Relaxed structures: RuCo2NiSi8

In RuCo2NiSi8, every Ni atom was replaced by Ti, Pd or Pt. Each began in the structure of RuCo2NiSi8, and the atoms and the lattice relaxed within its symmetry.

RuCo2NiSi8 (P4/mmm), relaxed in LDA (SIESTA):
{"group": "P4/mmm", "cell": {"a": 5.331, "c": 5.491}, "sites": [["Co", "2e", 0, 0.5, 0.5], ["Ni", "1a", 0, 0, 0], ["Ru", "1c", 0.5, 0.5, 0], ["Si", "8r", 0.2455, 0.2455, 0.2617]]}

RuCo2TiSi8 (P4/mmm), relaxed in LDA (SIESTA):
{"group": "P4/mmm", "cell": {"a": 4.991, "c": 6.601}, "sites": [["Co", "2e", 0, 0.5, 0.5], ["Ru", "1c", 0.5, 0.5, 0], ["Si", "8r", 0.2507, 0.2507, 0.2816], ["Ti", "1a", 0, 0, 0]]}

RuCo2PdSi8 (P4/mmm), relaxed in LDA (SIESTA):
{"group": "P4/mmm", "cell": {"a": 5.3, "c": 5.819}, "sites": [["Co", "2e", 0, 0.5, 0.5], ["Pd", "1a", 0, 0, 0], ["Ru", "1c", 0.5, 0.5, 0], ["Si", "8r", 0.2535, 0.2535, 0.2745]]}

RuCo2PtSi8 (P4/mmm), relaxed in LDA (SIESTA):
{"group": "P4/mmm", "cell": {"a": 5.335, "c": 5.772}, "sites": [["Co", "2e", 0, 0.5, 0.5], ["Pt", "1a", 0, 0, 0], ["Ru", "1c", 0.5, 0.5, 0], ["Si", "8r", 0.2543, 0.2543, 0.2741]]}

RuCo2TiSi8 (P4/mmm), held on the lattice of RuCo2NiSi8, relaxed in PBEsol (VASP):
{"group": "P4/mmm", "cell": {"a": 5.346, "c": 5.531}, "sites": [["Co", "2e", 0, 0.5, 0.5], ["Ru", "1c", 0.5, 0.5, 0], ["Si", "8r", 0.2519, 0.2519, 0.278], ["Ti", "1a", 0, 0, 0]]}

RuCo2TiSi8 (P4/mmm), held on the lattice of RuCo2NiSi8, relaxed in LDA (SIESTA):
{"group": "P4/mmm", "cell": {"a": 5.329, "c": 5.495}, "sites": [["Co", "2e", 0, 0.5, 0.5], ["Ru", "1c", 0.5, 0.5, 0], ["Si", "8r", 0.2514, 0.2514, 0.2779], ["Ti", "1a", 0, 0, 0]]}
